Crystal record: RuGe2 (Pnnm)

RuGe2 was built from PtGe2 (Pnnm) by replacing Pt by Ru.

How was it computed?
Our DFT code relaxed the cell in r2SCAN, with our DFT code's soft PAW datasets, plane waves to 500 eV, Gaussian smearing of 0.1 eV. A copy was also relaxed with PBEsol (our DFT code) and optPBE-vdW (VASP).

Computing times, on virtual CPUs of a shared Intel Xeon server
Method | k-points | One run
r2SCAN (our DFT code) | 7×6×13 | 88 s on 1 CPU
PBEsol (our DFT code) | 7×6×13 | 67 s on 1 CPU
optPBE-vdW (VASP) | 7×6×13 | not given
r2SCAN+rVV10 (VASP) | 7×6×13 | not given
HSE06 (our DFT code) | 4×4×7 | 85 s on 2 CPUs
One run is the wall time to compute the 6-atom cell from scratch, at fixed geometry with those k-points, plus any analysis of its bands, orbitals and charges, which differs between methods.

The cell's proportions changed by 31% as it relaxed. optPBE-vdW is a nonlocal van der Waals functional whose exchange was fitted to molecular dimers.

What does the calculation predict?
Property | Method and value
Formation energy (eV/atom) | r2SCAN gives −0.036, PBEsol gives −0.105, optPBE-vdW gives −0.033
Volume per atom (Å³) | r2SCAN gives 16.74, PBEsol gives 16.35, optPBE-vdW gives 17.50
Bulk modulus (GPa) | PBEsol gives 106
Shear modulus (GPa) | PBEsol gives 70
Debye temperature from elasticity (K) | PBEsol gives 376
Highest TO phonon at Γ (cm⁻¹) | PBEsol gives 279

It has no band gap in r2SCAN. The machine-learned potential MACE-MPA-0 has no result, as it relaxes the parent to another structure.

What is known of its stability?
At 0 K, PBEsol finds it unstable, with imaginary vibration at the zone centre (down to 77i cm⁻¹).

Where are the atoms?
The crystal is orthorhombic (Pnnm). Its primitive cell in JSON:
{"lattice_angstrom": [[6.2429, 0.0, 0.0], [0.0, 5.2653, 0.0], [0.0, 0.0, 3.0559]], "species": ["Ge", "Ge", "Ge", "Ge", "Ru", "Ru"], "fractional": [[0.1979, 0.4078, 0.0], [0.8021, 0.5922, 0.0], [0.6979, 0.0922, 0.5], [0.3021, 0.9078, 0.5], [0.0, 0.0, 0.0], [0.5, 0.5, 0.5]]}